Computed properties of Sc4TiN5 (I4/mmm)

The starting structure is a calculated one from the Alexandria database (agm006086600).

The geometry is from r2SCAN (our DFT code, 500 eV cutoff) under symmetry constraints. Values from PBEsol (our DFT code) and the machine-learned potential PET-OMAD-S follow a separate relaxation.

Computing times, on virtual CPUs of a shared AMD EPYC server
Method | k-points | One run
r2SCAN (our DFT code) | 10×10×10 | 75 s on 1 CPU
r2SCAN (VASP) | 10×10×10 | not given
PBEsol (our DFT code) | 10×10×10 | 54 s on 1 CPU
r2SCAN (our DFT code, second run) | 10×10×10 | 46 s on 1 CPU
HSE06 (our DFT code) | 10×10×10 | 62 s on 12 CPUs
HSEsol (our DFT code) | 10×10×10 | 63 s on 12 CPUs
PET-OMAD-S | n/a | under 1 s on 1 CPU
One run is the wall time to compute the 10-atom cell from scratch, at fixed geometry with those k-points, plus any analysis of its bands, orbitals and charges, which differs between methods.

The density of states is a broadened average over interpolated bands, and can be 20% or more from the value at the Fermi level itself.

The crystal is tetragonal (I4/mmm). Its primitive cell in extended XYZ format, in Å:
10
Lattice="3.1425 0 0 0 3.1425 0 1.5713 -1.5713 11.0822" pbc="T T T"
N 1.571 1.571 0
N 3.143 0 2.111
N 1.571 1.571 8.971
N 3.143 0 6.67
N 1.571 1.571 4.413
Sc 3.143 0 4.42
Sc 1.571 1.571 6.662
Sc 3.143 0 8.915
Sc 1.571 1.571 2.168
Ti 0 0 0

Property | r2SCAN | PBEsol | PET-OMAD-S
Formation energy (eV/atom) | −2.139 | −2.040 | −2.070
Volume per atom (Å³) | 10.94 | 10.71 | 10.70
Bulk modulus (GPa) | n/a | 227 | 213
Density of states at E_F (states/eV per atom) | 0.15 | 0.16 | n/a
Shear modulus (GPa) | n/a | 176 | 174
Debye temperature from elasticity (K) | n/a | 920 | 913
Highest phonon at Γ (cm⁻¹) | n/a | 631 | 643

It has no band gap in r2SCAN, and the states at the Fermi level are mainly Ti d and Sc d. It has none in HSE06 or HSEsol either.

At 0 K, PBEsol finds no imaginary vibration at the zone centre.